Crystal record: Ni3AgCu4 (Pmm2)

The starting structure is that of Cu (Fm-3m), with 1/8 of the Cu replaced by Ag and 3/8 of the Cu replaced by Ni in one ordered arrangement.

Structure relaxed by r2SCAN in a DFT program. Relaxed separately: the hybrid HSE06, PBEsol and the machine-learned potential SevenNet-l3i5.

Computing times, on virtual CPUs of a shared AMD EPYC server
Method | k-points | One run
r2SCAN | 15×6×8 | 4.6 min on 6 CPUs
PBEsol | 15×6×8 | 2.2 min on 2 CPUs
r2SCAN+rVV10 | 15×6×8 | 72 s on 12 CPUs
HSE03 | 12×5×7 | 2.4 min on 16 CPUs
HSE06 | 12×5×7 | 3.1 min on 16 CPUs
SevenNet-l3i5 | n/a | under 1 s on 1 CPU
One run is the wall time to compute the 8-atom cell from scratch, at fixed geometry with those k-points, plus any analysis of its bands, orbitals and charges, which differs between methods.

r2SCAN tends to overstate a metal's moments. HSE06 tends to make a metal's bands too wide and its moments too large, so a GGA is often nearer to measurement. The density of states is a broadened average over interpolated bands, and can be 20% or more from the value at the Fermi level itself. The spins were started parallel, and another order may lie lower.

The crystal is orthorhombic (Pmm2). Its primitive cell in POSCAR format:
Ni3AgCu4
1.0
2.5721 0 0
0 7.1373 0
0 0 5.1333
Ni Cu Ag
3 4 1
Direct
0 0 0.0103
0.5 0.7662 0.2548
0.5 0.2338 0.2548
0.5 0.2355 0.7433
0 0.5 0.4941
0.5 0.7645 0.7433
0 0 0.5004
0 0.5 0.9989

Property | Method and value
Formation energy (eV/atom) | r2SCAN gives 0.123, PBEsol gives 0.090, SevenNet-l3i5 gives 0.090
Spin moment per atom (μB) | r2SCAN gives 0.13, HSE06 gives 0.36, PBEsol gives 0.05
Volume per atom (Å³) | r2SCAN gives 11.78, PBEsol gives 11.61, SevenNet-l3i5 gives 12.11
Bulk modulus (GPa) | r2SCAN gives 169, PBEsol gives 180, SevenNet-l3i5 gives 141
Density of states within 0.4 eV of E_F (states/eV per atom) | r2SCAN gives 0.80, HSE06 gives 0.28, PBEsol gives 0.98
Shear modulus (GPa) | r2SCAN gives 63, PBEsol gives 67, SevenNet-l3i5 gives 47

It has no band gap in r2SCAN, and the states at the Fermi level are mainly Ni d. It has none in HSE03 or HSE06 either.

At 0 K, PBEsol finds no imaginary vibration at the zone centre. In r2SCAN it is unstable against its elements.